Relaxed structures: WO3

Shear strain was applied to WO3 between [001] and [100]. The strain is the decrease of the right angle between them, in hundredths of a radian. Only the atoms relaxed in the strained cells.

WO3 (P4/nmm), relaxed in optB86b-vdW (VASP):
{"group": "P4/nmm", "origin": 2, "cell": {"a": 5.354, "c": 3.938}, "sites": [["O", "2c", 0.25, 0.25, 0.4878], ["O", "4d", 0, 0, 0], ["W", "2c", 0.25, 0.25, 0.9386]]}

WO3 (P4/nmm), relaxed in GAM (VASP):
{"group": "P4/nmm", "origin": 2, "cell": {"a": 5.303, "c": 4.168}, "sites": [["O", "2c", 0.25, 0.25, 0.508], ["O", "4d", 0, 0, 0], ["W", "2c", 0.25, 0.25, 0.919]]}

WO3 (P4/nmm), relaxed in TPSS (VASP):
{"group": "P4/nmm", "origin": 2, "cell": {"a": 5.369, "c": 3.946}, "sites": [["O", "2c", 0.25, 0.25, 0.4898], ["O", "4d", 0, 0, 0], ["W", "2c", 0.25, 0.25, 0.9403]]}

WO3 (P4/nmm), relaxed in N12-SX (VASP):
{"group": "P4/nmm", "origin": 2, "cell": {"a": 5.32, "c": 3.918}, "sites": [["O", "2c", 0.25, 0.25, 0.4893], ["O", "4d", 0, 0, 0], ["W", "2c", 0.25, 0.25, 0.9387]]}

WO3 (P4/nmm), +0.75% shear strain between [001] and [100], relaxed in HSE06 (VASP) (doubtful: two programs disagree under PBEsol):
{"group": "P2_1/m", "cell": {"a": 3.955, "b": 5.3, "c": 5.3, "beta": 90.43}, "sites": [["O", "2a", 0, 0, 0], ["O", "2c", 0, 0, 0.5], ["O", "2e", 0.4928, 0.25, 0.7491], ["W", "2e", 0.0673, 0.75, 0.2503]]}

WO3 (P4/nmm), +0.75% shear strain between [001] and [100], relaxed in PBEsol (ABINIT) (doubtful: two programs disagree under PBEsol):
{"group": "P2_1/m", "cell": {"a": 3.926, "b": 5.31, "c": 5.31, "beta": 90.43}, "sites": [["O", "2a", 0, 0, 0], ["O", "2c", 0, 0, 0.5], ["O", "2e", 0.4895, 0.25, 0.7492], ["W", "2e", 0.064, 0.75, 0.2503]]}

WO3 (P4/nmm), +0.75% shear strain between [001] and [100], relaxed in r2SCAN (VASP) (doubtful: two programs disagree under PBEsol):
{"group": "P2_1/m", "cell": {"a": 3.949, "b": 5.327, "c": 5.327, "beta": 90.43}, "sites": [["O", "2a", 0, 0, 0], ["O", "2c", 0, 0, 0.5], ["O", "2e", 0.4899, 0.25, 0.7492], ["W", "2e", 0.065, 0.75, 0.2503]]}

WO3 (P4/nmm), +0.75% shear strain between [001] and [100], relaxed in optB86b-vdW (VASP):
{"group": "P2_1/m", "cell": {"a": 3.939, "b": 5.354, "c": 5.354, "beta": 90.43}, "sites": [["O", "2a", 0, 0, 0], ["O", "2c", 0, 0, 0.5], ["O", "2e", 0.4878, 0.25, 0.7493], ["W", "2e", 0.0614, 0.75, 0.2503]]}

WO3 (P4/nmm), +0.75% shear strain between [001] and [100], relaxed in GAM (VASP):
{"group": "P2_1/m", "cell": {"a": 4.174, "b": 5.302, "c": 5.302, "beta": 90.43}, "sites": [["O", "2a", 0, 0, 0], ["O", "2c", 0, 0, 0.5], ["O", "2e", 0.4914, 0.75, 0.2516], ["W", "2e", 0.0811, 0.75, 0.2505]]}

WO3 (P4/nmm), +0.75% shear strain between [001] and [100], relaxed in TPSS (VASP):
{"group": "P2_1/m", "cell": {"a": 3.946, "b": 5.369, "c": 5.369, "beta": 90.43}, "sites": [["O", "2a", 0, 0, 0], ["O", "2c", 0, 0, 0.5], ["O", "2e", 0.4898, 0.25, 0.7493], ["W", "2e", 0.0598, 0.75, 0.2503]]}

WO3 (P4/nmm), +0.75% shear strain between [001] and [100], relaxed in N12-SX (VASP):
{"group": "P2_1/m", "cell": {"a": 3.919, "b": 5.32, "c": 5.32, "beta": 90.43}, "sites": [["O", "2a", 0, 0, 0], ["O", "2c", 0, 0, 0.5], ["O", "2e", 0.4893, 0.25, 0.7493], ["W", "2e", 0.0613, 0.75, 0.2503]]}

WO3 (P4/nmm), +0.75% shear strain between [001] and [100], relaxed in AM05 (SIESTA):
{"group": "P2_1/m", "cell": {"a": 3.934, "b": 5.334, "c": 5.334, "beta": 90.43}, "sites": [["O", "2a", 0, 0, 0], ["O", "2c", 0, 0, 0.5], ["O", "2e", 0.4885, 0.25, 0.7493], ["W", "2e", 0.0625, 0.75, 0.2503]]}

WO3 (P4/nmm), +1.5% shear strain between [001] and [100], relaxed in HSE06 (VASP) (doubtful: two programs disagree under PBEsol):
{"group": "P2_1/m", "cell": {"a": 3.955, "b": 5.3, "c": 5.3, "beta": 90.86}, "sites": [["O", "2a", 0, 0, 0], ["O", "2c", 0, 0, 0.5], ["O", "2e", 0.4928, 0.25, 0.7483], ["W", "2e", 0.0673, 0.75, 0.2507]]}

WO3 (P4/nmm), +1.5% shear strain between [001] and [100], relaxed in PBEsol (ABINIT) (doubtful: two programs disagree under PBEsol):
{"group": "P2_1/m", "cell": {"a": 3.926, "b": 5.31, "c": 5.31, "beta": 90.86}, "sites": [["O", "2a", 0, 0, 0], ["O", "2c", 0, 0, 0.5], ["O", "2e", 0.4895, 0.25, 0.7484], ["W", "2e", 0.064, 0.75, 0.2506]]}

WO3 (P4/nmm), +1.5% shear strain between [001] and [100], relaxed in r2SCAN (VASP) (doubtful: two programs disagree under PBEsol):
{"group": "P2_1/m", "cell": {"a": 3.949, "b": 5.327, "c": 5.327, "beta": 90.86}, "sites": [["O", "2a", 0, 0, 0], ["O", "2c", 0, 0, 0.5], ["O", "2e", 0.4899, 0.25, 0.7484], ["W", "2e", 0.065, 0.75, 0.2506]]}

WO3 (P4/nmm), +1.5% shear strain between [001] and [100], relaxed in optB86b-vdW (VASP):
{"group": "P2_1/m", "cell": {"a": 3.939, "b": 5.354, "c": 5.354, "beta": 90.86}, "sites": [["O", "2a", 0, 0, 0], ["O", "2c", 0, 0, 0.5], ["O", "2e", 0.4878, 0.25, 0.7486], ["W", "2e", 0.0614, 0.75, 0.2506]]}

WO3 (P4/nmm), +1.5% shear strain between [001] and [100], relaxed in GAM (VASP):
{"group": "P2_1/m", "cell": {"a": 4.174, "b": 5.302, "c": 5.302, "beta": 90.86}, "sites": [["O", "2a", 0, 0, 0], ["O", "2c", 0, 0, 0.5], ["O", "2e", 0.4914, 0.75, 0.2532], ["W", "2e", 0.0811, 0.75, 0.2509]]}

WO3 (P4/nmm), +1.5% shear strain between [001] and [100], relaxed in TPSS (VASP):
{"group": "P2_1/m", "cell": {"a": 3.946, "b": 5.369, "c": 5.369, "beta": 90.86}, "sites": [["O", "2a", 0, 0, 0], ["O", "2c", 0, 0, 0.5], ["O", "2e", 0.4898, 0.25, 0.7485], ["W", "2e", 0.0598, 0.75, 0.2506]]}

WO3 (P4/nmm), +1.5% shear strain between [001] and [100], relaxed in N12-SX (VASP):
{"group": "P2_1/m", "cell": {"a": 3.919, "b": 5.32, "c": 5.32, "beta": 90.86}, "sites": [["O", "2a", 0, 0, 0], ["O", "2c", 0, 0, 0.5], ["O", "2e", 0.4893, 0.25, 0.7487], ["W", "2e", 0.0612, 0.75, 0.2506]]}

WO3 (P4/nmm), +1.5% shear strain between [001] and [100], relaxed in AM05 (SIESTA):
{"group": "P2_1/m", "cell": {"a": 3.934, "b": 5.334, "c": 5.334, "beta": 90.86}, "sites": [["O", "2a", 0, 0, 0], ["O", "2c", 0, 0, 0.5], ["O", "2e", 0.4885, 0.25, 0.7486], ["W", "2e", 0.0624, 0.75, 0.2506]]}

WO3 (P4/nmm), +2.25% shear strain between [001] and [100], relaxed in HSE06 (VASP) (doubtful: two programs disagree under PBEsol):
{"group": "P2_1/m", "cell": {"a": 3.955, "b": 5.3, "c": 5.3, "beta": 91.29}, "sites": [["O", "2a", 0, 0, 0], ["O", "2c", 0, 0, 0.5], ["O", "2e", 0.4929, 0.25, 0.7474], ["W", "2e", 0.0673, 0.75, 0.251]]}

WO3 (P4/nmm), +2.25% shear strain between [001] and [100], relaxed in PBEsol (ABINIT) (doubtful: two programs disagree under PBEsol):
{"group": "P2_1/m", "cell": {"a": 3.926, "b": 5.31, "c": 5.31, "beta": 91.29}, "sites": [["O", "2a", 0, 0, 0], ["O", "2c", 0, 0, 0.5], ["O", "2e", 0.4895, 0.25, 0.7477], ["W", "2e", 0.0641, 0.75, 0.2509]]}

WO3 (P4/nmm), +2.25% shear strain between [001] and [100], relaxed in r2SCAN (VASP) (doubtful: two programs disagree under PBEsol):
{"group": "P2_1/m", "cell": {"a": 3.949, "b": 5.327, "c": 5.328, "beta": 91.29}, "sites": [["O", "2a", 0, 0, 0], ["O", "2c", 0, 0, 0.5], ["O", "2e", 0.4899, 0.25, 0.7476], ["W", "2e", 0.065, 0.75, 0.251]]}

WO3 (P4/nmm), +2.25% shear strain between [001] and [100], relaxed in optB86b-vdW (VASP):
{"group": "P2_1/m", "cell": {"a": 3.939, "b": 5.354, "c": 5.354, "beta": 91.29}, "sites": [["O", "2a", 0, 0, 0], ["O", "2c", 0, 0, 0.5], ["O", "2e", 0.4879, 0.25, 0.7479], ["W", "2e", 0.0614, 0.75, 0.2509]]}

WO3 (P4/nmm), +2.25% shear strain between [001] and [100], relaxed in GAM (VASP):
{"group": "P2_1/m", "cell": {"a": 4.174, "b": 5.302, "c": 5.303, "beta": 91.29}, "sites": [["O", "2a", 0, 0, 0], ["O", "2c", 0, 0, 0.5], ["O", "2e", 0.4915, 0.75, 0.2548], ["W", "2e", 0.0812, 0.75, 0.2514]]}

WO3 (P4/nmm), +2.25% shear strain between [001] and [100], relaxed in TPSS (VASP):
{"group": "P2_1/m", "cell": {"a": 3.946, "b": 5.369, "c": 5.369, "beta": 91.29}, "sites": [["O", "2a", 0, 0, 0], ["O", "2c", 0, 0, 0.5], ["O", "2e", 0.4898, 0.25, 0.7478], ["W", "2e", 0.0598, 0.75, 0.2509]]}

WO3 (P4/nmm), +2.25% shear strain between [001] and [100], relaxed in N12-SX (VASP):
{"group": "P2_1/m", "cell": {"a": 3.919, "b": 5.32, "c": 5.32, "beta": 91.29}, "sites": [["O", "2a", 0, 0, 0], ["O", "2c", 0, 0, 0.5], ["O", "2e", 0.4893, 0.25, 0.748], ["W", "2e", 0.0612, 0.75, 0.2509]]}

WO3 (P4/nmm), +2.25% shear strain between [001] and [100], relaxed in AM05 (SIESTA):
{"group": "P2_1/m", "cell": {"a": 3.934, "b": 5.334, "c": 5.334, "beta": 91.29}, "sites": [["O", "2a", 0, 0, 0], ["O", "2c", 0, 0, 0.5], ["O", "2e", 0.4886, 0.25, 0.7478], ["W", "2e", 0.0624, 0.75, 0.2509]]}
